Relaxed structures: SnGe3Si2N8

One point defect at a time was put into SnGe3Si2N8: Ge vacancy (6-fold site); Si-on-Ge antisite (6-fold site). The perfect cell has 28 atoms. Its lattice was held, and the atoms relaxed.

SnGe3Si2N8 (C2/m), relaxed in PBEsol:
{"group": "C2/m", "cell": {"a": 10.014, "b": 5.78, "c": 5.844, "beta": 124.83}, "sites": [["Ge", "2d", 0, 0.5, 0.5], ["Ge", "4i", 0.1193, 0, 0.8629], ["N", "4i", 0.246, 0, 0.7151], ["N", "4i", 0.2462, 0.5, 0.7238], ["N", "8j", 0.0192, 0.2573, 0.2814], ["Si", "4f", 0.25, 0.25, 0.5], ["Sn", "2b", 0, 0.5, 0]]}

A neutral Ge vacancy (6-fold site) in SnGe3Si2N8 (C2/m), 28-atom cell, spin-polarized, relaxed in PBEsol:
{"group": "C2/m", "cell": {"a": 10.014, "b": 5.78, "c": 10.159, "beta": 109.19}, "sites": [["Ge", "2c", 0, 0, 0.5], ["Ge", "4i", 0.0556, 0, 0.1798], ["Ge", "4i", 0.0706, 0.5, 0.6779], ["N", "4i", 0.1318, 0.5, 0.3931], ["N", "4i", 0.1328, 0, 0.3871], ["N", "4i", 0.1449, 0, 0.8893], ["N", "4i", 0.1567, 0.5, 0.8783], ["N", "8j", 0.1246, 0.2447, 0.1027], ["N", "8j", 0.134, 0.2362, 0.6106], ["Si", "4e", 0.25, 0.25, 0], ["Si", "4f", 0.25, 0.25, 0.5], ["Sn", "4i", 0.2299, 0.5, 0.2418]]}

A neutral Ge vacancy (6-fold site) in SnGe3Si2N8 (C2/m), 28-atom cell, spin-polarized, relaxed in r2SCAN (doubtful):
{"group": "C2/m", "cell": {"a": 9.998, "b": 5.772, "c": 10.146, "beta": 109.19}, "sites": [["Ge", "2c", 0, 0, 0.5], ["Ge", "4i", 0.0558, 0, 0.1809], ["Ge", "4i", 0.0689, 0.5, 0.6778], ["N", "4i", 0.1324, 0, 0.3877], ["N", "4i", 0.1329, 0.5, 0.3927], ["N", "4i", 0.1435, 0, 0.8896], ["N", "4i", 0.1517, 0.5, 0.8791], ["N", "8j", 0.1309, 0.2412, 0.1086], ["N", "8j", 0.1326, 0.2376, 0.61], ["Si", "4e", 0.25, 0.25, 0], ["Si", "4f", 0.25, 0.25, 0.5], ["Sn", "4i", 0.2341, 0.5, 0.2436]]}

A neutral Si-on-Ge antisite (6-fold site) in SnGe3Si2N8 (C2/m), 28-atom cell, relaxed in PBEsol:
{"group": "C2/m", "cell": {"a": 10.014, "b": 5.78, "c": 10.159, "beta": 109.19}, "sites": [["Ge", "2c", 0, 0, 0.5], ["Ge", "4i", 0.0604, 0, 0.179], ["Ge", "4i", 0.0617, 0.5, 0.6822], ["N", "4i", 0.1301, 0.5, 0.8902], ["N", "4i", 0.1339, 0, 0.3874], ["N", "4i", 0.1388, 0.5, 0.3932], ["N", "4i", 0.1401, 0, 0.8932], ["N", "8j", 0.1228, 0.2635, 0.1053], ["N", "8j", 0.129, 0.2427, 0.6103], ["Si", "2b", 0, 0.5, 0], ["Si", "4e", 0.25, 0.25, 0], ["Si", "4f", 0.25, 0.25, 0.5], ["Sn", "4i", 0.248, 0.5, 0.2491]]}

A neutral Si-on-Ge antisite (6-fold site) in SnGe3Si2N8 (C2/m), 28-atom cell, relaxed in r2SCAN:
{"group": "C2/m", "cell": {"a": 9.998, "b": 5.772, "c": 10.146, "beta": 109.19}, "sites": [["Ge", "2c", 0, 0, 0.5], ["Ge", "4i", 0.0602, 0, 0.1787], ["Ge", "4i", 0.0616, 0.5, 0.6819], ["N", "4i", 0.1301, 0.5, 0.8902], ["N", "4i", 0.1336, 0, 0.3874], ["N", "4i", 0.1387, 0.5, 0.3928], ["N", "4i", 0.14, 0, 0.8928], ["N", "8j", 0.1229, 0.2635, 0.1057], ["N", "8j", 0.1289, 0.2425, 0.6105], ["Si", "2b", 0, 0.5, 0], ["Si", "4e", 0.25, 0.25, 0], ["Si", "4f", 0.25, 0.25, 0.5], ["Sn", "4i", 0.2481, 0.5, 0.2491]]}
